Relaxed structures: WS2

Hydrostatic pressure was applied to WS2. The atoms and the lattice relaxed at each pressure.

WS2 (P63/mmc), at 1 GPa, relaxed in PBE+D3(BJ) (VASP):
{"group": "P6_3/mmc", "cell": {"a": 3.145, "c": 11.983}, "sites": [["S", "4f", "1/3", "2/3", 0.6185], ["W", "2c", "1/3", "2/3", 0.25]]}

WS2 (P63/mmc), at 2 GPa, relaxed in PBE+D3(BJ) (VASP):
{"group": "P6_3/mmc", "cell": {"a": 3.137, "c": 11.865}, "sites": [["S", "4f", "1/3", "2/3", 0.6171], ["W", "2c", "1/3", "2/3", 0.25]]}

WS2 (P63/mmc), at 3 GPa, relaxed in PBE+D3(BJ) (VASP):
{"group": "P6_3/mmc", "cell": {"a": 3.129, "c": 11.768}, "sites": [["S", "4f", "1/3", "2/3", 0.616], ["W", "2c", "1/3", "2/3", 0.25]]}
